Sc2Ir6B (Fm-3m)

This crystal was modelled from Zr2Ir6B (Fm-3m) by replacing Zr by Sc.

Structure relaxed by r2SCAN in our DFT code. Relaxed separately: PBEsol (our DFT code).

Computing times, on virtual CPUs of a shared AMD EPYC server
Method | k-points | One run
r2SCAN (our DFT code) | 8×8×8 | 37 s on 1 CPU
PBEsol (our DFT code) | 8×8×8 | 20 s on 1 CPU
r2SCAN+SOC (VASP) | 8×8×8 | not given
MS-B86bl (VASP) | 8×8×8 | not given
HSE06 (our DFT code) | 8×8×8 | 32 s on 12 CPUs
HISS (our DFT code) | 8×8×8 | 32 s on 12 CPUs
One run is the wall time to compute the 9-atom cell from scratch, at fixed geometry with those k-points, plus any analysis of its bands, orbitals and charges, which differs between methods.

The resistivity is only the part that phonons cause in a perfect, ordered crystal, by the Boltzmann equation with harmonic phonons and no thermal expansion. In tests, half of 74 compounds measured 1.1 to 2 times r2SCAN's value, or 1.2 to 2.1 times PBEsol's, in part from their defects. A quarter measured more, carbides often several times as much, and a few about a third less than was computed. Spin-orbit coupling is left out, and can matter with Ir: in tests with Ta, W, Re, Ir and Pt, leaving it out put the resistivity 4 to 36% low.

The crystal is cubic (Fm-3m). Its primitive cell in fractional coordinates:
a, b, c = 5.664, 5.664, 5.664 Å; α, β, γ = 60°, 60°, 60°
B 0 0 0
Sc 0.25 0.25 0.25
Sc 0.75 0.75 0.75
Ir 0.741 0.259 0.259
Ir 0.259 0.741 0.741
Ir 0.259 0.741 0.259
Ir 0.741 0.259 0.741
Ir 0.259 0.259 0.741
Ir 0.741 0.741 0.259

Property | Method and value
Formation energy (eV/atom) | r2SCAN gives −0.827, PBEsol gives −0.747
Volume per atom (Å³) | r2SCAN gives 14.28, PBEsol gives 14.07
Resistivity from phonons at 300 K (mean over directions), in μΩ cm | r2SCAN gives 9.2, PBEsol gives 9.0
Bulk modulus (GPa) | PBEsol gives 274

It has no band gap in r2SCAN, and the states at the Fermi level are mainly Ir d. It has none in HSE06 or HISS either.

The measured lattice constant a is 7.965 Å (quoted by Scheifers et al., 2020), while r2SCAN gives 8.011 Å. The measured volume per atom is 14.04 Å³ (quoted by Scheifers et al., 2020), while r2SCAN gives 14.28 Å³.

At 0 K, r2SCAN finds no imaginary vibration in a supercell of 72 atoms.